Relaxed structures: CuMo15N16

A second Cu atom was put on Mo sites at different distances from the first, in Cu-doped MoN. All runs used one cell of 32 atoms, in which the atoms and the lattice relaxed.

CuMo15N16 (P3m1), relaxed in r2SCAN:
{"group": "P3m1", "cell": {"a": 5.749, "c": 11.211}, "sites": [["Cu", "1a", 0, 0, 0.0086], ["Mo", "1a", 0, 0, 0.2491], ["Mo", "1a", 0, 0, 0.5028], ["Mo", "1a", 0, 0, 0.7562], ["Mo", "3d", 0.0302, 0.5151, 0.4987], ["Mo", "3d", 0.0323, 0.5161, 0.9987], ["Mo", "3d", 0.5132, 0.0264, 0.7491], ["Mo", "3d", 0.5156, 0.0311, 0.2481], ["N", "1b", "1/3", "2/3", 0.1382], ["N", "1b", "1/3", "2/3", 0.6358], ["N", "1c", "2/3", "1/3", 0.3874], ["N", "1c", "2/3", "1/3", 0.8878], ["N", "3d", 0.1657, 0.3313, 0.3715], ["N", "3d", 0.1689, 0.3379, 0.8695], ["N", "3d", 0.3331, 0.1666, 0.6209], ["N", "3d", 0.3443, 0.1722, 0.1197]]}

CuMo15N16 (P3m1), relaxed in PBEsol:
{"group": "P3m1", "cell": {"a": 5.685, "c": 11.203}, "sites": [["Cu", "1a", 0, 0, 0.011], ["Mo", "1a", 0, 0, 0.25], ["Mo", "1a", 0, 0, 0.5028], ["Mo", "1a", 0, 0, 0.7562], ["Mo", "3d", 0.022, 0.511, 0.4985], ["Mo", "3d", 0.0229, 0.5115, 0.9984], ["Mo", "3d", 0.5094, 0.0188, 0.7489], ["Mo", "3d", 0.5096, 0.0191, 0.2479], ["N", "1b", "1/3", "2/3", 0.1338], ["N", "1b", "1/3", "2/3", 0.6333], ["N", "1c", "2/3", "1/3", 0.3843], ["N", "1c", "2/3", "1/3", 0.8842], ["N", "3d", 0.1659, 0.3318, 0.3724], ["N", "3d", 0.1682, 0.3363, 0.8707], ["N", "3d", 0.3334, 0.1667, 0.6216], ["N", "3d", 0.3442, 0.1721, 0.1213]]}

CuMo7N8 (P3m1), close pair, relaxed in r2SCAN:
{"group": "P3m1", "cell": {"a": 5.763, "c": 11.165}, "sites": [["Cu", "1a", 0, 0, 0.0368], ["Cu", "1a", 0, 0, 0.2558], ["Mo", "1a", 0, 0, 0.4992], ["Mo", "1a", 0, 0, 0.7578], ["Mo", "3d", 0.0298, 0.5149, 0.9965], ["Mo", "3d", 0.0326, 0.5163, 0.4972], ["Mo", "3d", 0.5143, 0.0287, 0.7484], ["Mo", "3d", 0.5176, 0.0352, 0.2475], ["N", "1b", "1/3", "2/3", 0.1378], ["N", "1b", "1/3", "2/3", 0.6361], ["N", "1c", "2/3", "1/3", 0.388], ["N", "1c", "2/3", "1/3", 0.8856], ["N", "3d", 0.1665, 0.3331, 0.8699], ["N", "3d", 0.171, 0.342, 0.369], ["N", "3d", 0.3321, 0.1661, 0.6211], ["N", "3d", 0.3598, 0.1799, 0.1165]]}

CuMo7N8 (P3m1), close pair, relaxed in PBEsol:
{"group": "P3m1", "cell": {"a": 5.696, "c": 11.162}, "sites": [["Cu", "1a", 0, 0, 0.0345], ["Cu", "1a", 0, 0, 0.2557], ["Mo", "1a", 0, 0, 0.4995], ["Mo", "1a", 0, 0, 0.7567], ["Mo", "3d", 0.0214, 0.5107, 0.497], ["Mo", "3d", 0.0236, 0.5118, 0.997], ["Mo", "3d", 0.5102, 0.0204, 0.7486], ["Mo", "3d", 0.5126, 0.0251, 0.2477], ["N", "1b", "1/3", "2/3", 0.1351], ["N", "1b", "1/3", "2/3", 0.6329], ["N", "1c", "2/3", "1/3", 0.3845], ["N", "1c", "2/3", "1/3", 0.8838], ["N", "3d", 0.1665, 0.333, 0.8708], ["N", "3d", 0.1707, 0.3414, 0.3699], ["N", "3d", 0.3327, 0.1663, 0.6218], ["N", "3d", 0.358, 0.179, 0.1181]]}

CuMo7N8 (Aem2), middle pair, relaxed in r2SCAN:
{"group": "Aem2", "cell": {"a": 11.093, "b": 5.772, "c": 10.022}, "sites": [["Cu", "4c", 0.1221, 0.25, 0.7688], ["Mo", "4c", 0.1192, 0.25, 0.2307], ["Mo", "4c", 0.3697, 0.25, 0.7302], ["Mo", "4c", 0.3742, 0.25, 0.2656], ["Mo", "8d", 0.124, 0.0283, 0.0028], ["Mo", "8d", 0.3745, 0.0235, 0.5001], ["N", "4a", 0, 0, 0.3362], ["N", "4b", 0.5, 0, 0.3317], ["N", "4c", 0.0128, 0.25, 0.5809], ["N", "4c", 0.235, 0.25, 0.417], ["N", "4c", 0.2627, 0.25, 0.9187], ["N", "4c", 0.4903, 0.25, 0.0828], ["N", "8d", 0.2519, 0.0064, 0.1657]]}

CuMo7N8 (Aem2), middle pair, relaxed in PBEsol:
{"group": "Aem2", "cell": {"a": 11.126, "b": 5.699, "c": 9.878}, "sites": [["Cu", "4c", 0.12, 0.25, 0.761], ["Mo", "4c", 0.1214, 0.25, 0.236], ["Mo", "4c", 0.3697, 0.25, 0.7361], ["Mo", "4c", 0.3752, 0.25, 0.2602], ["Mo", "8d", 0.1243, 0.0213, 0.0015], ["Mo", "8d", 0.3745, 0.0169, 0.5013], ["N", "4a", 0, 0, 0.3374], ["N", "4b", 0.5, 0, 0.3328], ["N", "4c", 0.0094, 0.25, 0.5802], ["N", "4c", 0.2393, 0.25, 0.4164], ["N", "4c", 0.2607, 0.25, 0.9187], ["N", "4c", 0.4928, 0.25, 0.083], ["N", "8d", 0.2513, 0.0051, 0.1663]]}

CuMo7N8 (P3m1), far pair, relaxed in r2SCAN:
{"group": "P3m1", "cell": {"a": 5.755, "c": 5.588}, "sites": [["Cu", "1a", 0, 0, 0.027], ["Mo", "1a", 0, 0, 0.5089], ["Mo", "3d", 0.0326, 0.5163, 0.9923], ["Mo", "3d", 0.5151, 0.0301, 0.4945], ["N", "1b", "1/3", "2/3", 0.2716], ["N", "1c", "2/3", "1/3", 0.7741], ["N", "3d", 0.1665, 0.333, 0.7437], ["N", "3d", 0.3468, 0.1734, 0.2407]]}

CuMo7N8 (P3m1), far pair, relaxed in PBEsol:
{"group": "P3m1", "cell": {"a": 5.684, "c": 5.597}, "sites": [["Cu", "1a", 0, 0, 0.0336], ["Mo", "1a", 0, 0, 0.5103], ["Mo", "3d", 0.0242, 0.5121, 0.9922], ["Mo", "3d", 0.5096, 0.0193, 0.4939], ["N", "1b", "1/3", "2/3", 0.2651], ["N", "1c", "2/3", "1/3", 0.7676], ["N", "3d", 0.1663, 0.3326, 0.7443], ["N", "3d", 0.3467, 0.1733, 0.2425]]}
